Relaxed structures: CaPdCu

In CaPdCu, every Cu atom was replaced by Zn, Ag or Au. Each began in the structure of CaPdCu, and the atoms and the lattice relaxed within its symmetry.

CaPdCu (Imma), relaxed in r2SCAN+rVV10+SOC (our DFT code):
{"group": "Imma", "cell": {"a": 5.076, "b": 5.542, "c": 7.432}, "sites": [["Ca", "4e", 0, 0.25, 0.3779], ["Cu", "4d", 0.25, 0.25, 0.75], ["Pd", "4a", 0, 0, 0]]}

CaPdCu (Imma), relaxed in HSE12s (our DFT code):
{"group": "Imma", "cell": {"a": 5.17, "b": 5.664, "c": 7.568}, "sites": [["Ca", "4e", 0, 0.25, 0.3781], ["Cu", "4d", 0.25, 0.25, 0.75], ["Pd", "4a", 0, 0, 0]]}

CaPdCu (Imma), relaxed in HSE06 (our DFT code):
{"group": "Imma", "cell": {"a": 5.164, "b": 5.637, "c": 7.538}, "sites": [["Ca", "4e", 0, 0.25, 0.3779], ["Cu", "4d", 0.25, 0.25, 0.75], ["Pd", "4a", 0, 0, 0]]}

CaPdCu (Imma), relaxed in optB88-vdW (CP2K):
{"group": "Imma", "cell": {"a": 5.162, "b": 5.613, "c": 7.523}, "sites": [["Ca", "4e", 0, 0.25, 0.3777], ["Cu", "4d", 0.25, 0.25, 0.75], ["Pd", "4a", 0, 0, 0]]}

CaPdZn (Imma), relaxed in PBEsol (our DFT code):
{"group": "Imma", "cell": {"a": 5.256, "b": 5.608, "c": 7.481}, "sites": [["Ca", "4e", 0, 0.25, 0.3726], ["Pd", "4a", 0, 0, 0], ["Zn", "4d", 0.25, 0.25, 0.75]]}

CaPdZn (Imma), relaxed in r2SCAN+rVV10+SOC (our DFT code):
{"group": "Imma", "cell": {"a": 5.237, "b": 5.64, "c": 7.54}, "sites": [["Ca", "4e", 0, 0.25, 0.3736], ["Pd", "4a", 0, 0, 0], ["Zn", "4d", 0.25, 0.25, 0.75]]}

CaPdZn (Imma), relaxed in HSE06 (our DFT code):
{"group": "Imma", "cell": {"a": 5.338, "b": 5.735, "c": 7.625}, "sites": [["Ca", "4e", 0, 0.25, 0.3731], ["Pd", "4a", 0, 0, 0], ["Zn", "4d", 0.25, 0.25, 0.75]]}

CaPdZn (Imma), relaxed in optB88-vdW (CP2K):
{"group": "Imma", "cell": {"a": 5.339, "b": 5.709, "c": 7.592}, "sites": [["Ca", "4e", 0, 0.25, 0.3733], ["Pd", "4a", 0, 0, 0], ["Zn", "4d", 0.25, 0.25, 0.75]]}

CaPdAg (Imma), relaxed in r2SCAN+rVV10+SOC (our DFT code):
{"group": "Imma", "cell": {"a": 5.444, "b": 5.622, "c": 7.768}, "sites": [["Ag", "4d", 0.25, 0.25, 0.75], ["Ca", "4e", 0, 0.25, 0.3721], ["Pd", "4a", 0, 0, 0]]}

CaPdAg (Imma), relaxed in optB88-vdW (CP2K):
{"group": "Imma", "cell": {"a": 5.525, "b": 5.686, "c": 7.868}, "sites": [["Ag", "4d", 0.25, 0.25, 0.75], ["Ca", "4e", 0, 0.25, 0.3717], ["Pd", "4a", 0, 0, 0]]}

CaPdAu (Imma), relaxed in r2SCAN+rVV10+SOC (our DFT code):
{"group": "Imma", "cell": {"a": 5.483, "b": 5.512, "c": 7.727}, "sites": [["Au", "4d", 0.25, 0.25, 0.75], ["Ca", "4e", 0, 0.25, 0.3737], ["Pd", "4a", 0, 0, 0]]}

CaPdAu (Imma), relaxed in HSE12s (our DFT code):
{"group": "Imma", "cell": {"a": 5.525, "b": 5.623, "c": 7.829}, "sites": [["Au", "4d", 0.25, 0.25, 0.75], ["Ca", "4e", 0, 0.25, 0.3739], ["Pd", "4a", 0, 0, 0]]}

CaPdAu (Imma), relaxed in HSE06 (our DFT code):
{"group": "Imma", "cell": {"a": 5.523, "b": 5.61, "c": 7.824}, "sites": [["Au", "4d", 0.25, 0.25, 0.75], ["Ca", "4e", 0, 0.25, 0.3738], ["Pd", "4a", 0, 0, 0]]}

CaPdAu (Imma), relaxed in optB88-vdW (CP2K):
{"group": "Imma", "cell": {"a": 5.569, "b": 5.58, "c": 7.822}, "sites": [["Au", "4d", 0.25, 0.25, 0.75], ["Ca", "4e", 0, 0.25, 0.373], ["Pd", "4a", 0, 0, 0]]}

CaPdAg (Imma), held on the lattice of CaPdCu, relaxed in r2SCAN (our DFT code):
{"group": "Imma", "cell": {"a": 5.101, "b": 5.57, "c": 7.471}, "sites": [["Ag", "4d", 0.25, 0.25, 0.75], ["Ca", "4e", 0, 0.25, 0.3744], ["Pd", "4a", 0, 0, 0]]}

CaPdAg (Imma), held on the lattice of CaPdCu, relaxed in PBEsol (our DFT code):
{"group": "Imma", "cell": {"a": 5.076, "b": 5.51, "c": 7.407}, "sites": [["Ag", "4d", 0.25, 0.25, 0.75], ["Ca", "4e", 0, 0.25, 0.374], ["Pd", "4a", 0, 0, 0]]}

CaPdAg (Imma), held on the lattice of CaPdCu, relaxed in r2SCAN+rVV10+SOC (our DFT code):
{"group": "Imma", "cell": {"a": 5.076, "b": 5.543, "c": 7.432}, "sites": [["Ag", "4d", 0.25, 0.25, 0.75], ["Ca", "4e", 0, 0.25, 0.3742], ["Pd", "4a", 0, 0, 0]]}

CaPdAg (Imma), held on the lattice of CaPdCu, relaxed in HSE06 (our DFT code):
{"group": "Imma", "cell": {"a": 5.164, "b": 5.637, "c": 7.538}, "sites": [["Ag", "4d", 0.25, 0.25, 0.75], ["Ca", "4e", 0, 0.25, 0.3748], ["Pd", "4a", 0, 0, 0]]}

CaPdAg (Imma), held on the lattice of CaPdCu, relaxed in optB88-vdW (CP2K):
{"group": "Imma", "cell": {"a": 5.162, "b": 5.613, "c": 7.523}, "sites": [["Ag", "4d", 0.25, 0.25, 0.75], ["Ca", "4e", 0, 0.25, 0.374], ["Pd", "4a", 0, 0, 0]]}
